Crystal record: Pt3Ni5Si8 (Cm)

The starting structure is that of NiSi (Pnma), with 3/8 of the Ni replaced by Pt in one ordered arrangement.

The DFT code relaxed the cell in PBE, with the DFT code's soft PAW datasets, plane waves to 420 eV, Gaussian smearing of 0.1 eV. A copy was also relaxed with the machine-learned potential PET-OMat-S.

Computing times, on virtual CPUs of a shared Intel Xeon (Granite Rapids) server
Method | k-points | One run
PBE | 5×5×6 | 3.7 min on 2 CPUs
r2SCAN | 5×5×6 | 5.7 min on 1 CPU
PET-OMat-S | n/a | under 1 s on 1 CPU
One run is the wall time to compute the 16-atom cell from scratch, at fixed geometry with those k-points, plus any analysis of its bands, orbitals and charges, which differs between methods.

The density of states is a broadened average over interpolated bands, and can be 20% or more from the value at the Fermi level itself. The properties listed below are for a state with no moment on Ni.

The crystal is monoclinic (Cm). Its primitive cell in extended XYZ format, in Å:
16
Lattice="5.8314 3.4522 0.0152 5.8314 -3.4522 0.0152 -0.0139 0 -5.3476" pbc="T T T"
Si 6.779 -1.65 -4.291
Si 7.661 0 -0.983
Si 4.876 -1.706 -1.769
Si 9.741 0 -3.488
Si 6.779 1.65 -4.291
Si 1.947 0 -1.082
Si 4.876 1.706 -1.769
Si 3.914 0 -3.576
Ni 6.151 0 -2.689
Ni 8.375 -1.709 -2.627
Ni 5.506 0 -0.005
Ni 0.362 0 -2.712
Ni 8.375 1.709 -2.627
Pt 3.235 1.714 -5.323
Pt 11.381 0 0.021
Pt 3.235 -1.714 -5.323

Method | Formation energy (eV/atom) | Volume per atom (Å³) | Bulk modulus (GPa) | Density of states within 0.4 eV of E_F (states/eV per atom)
PBE | −0.563 | 13.46 | n/a | 0.31
PET-OMat-S | −0.541 | 13.39 | 169 | n/a

It has no band gap in PBE.

At 0 K, PET-OMat-S finds no imaginary vibration in a supercell of 32 atoms.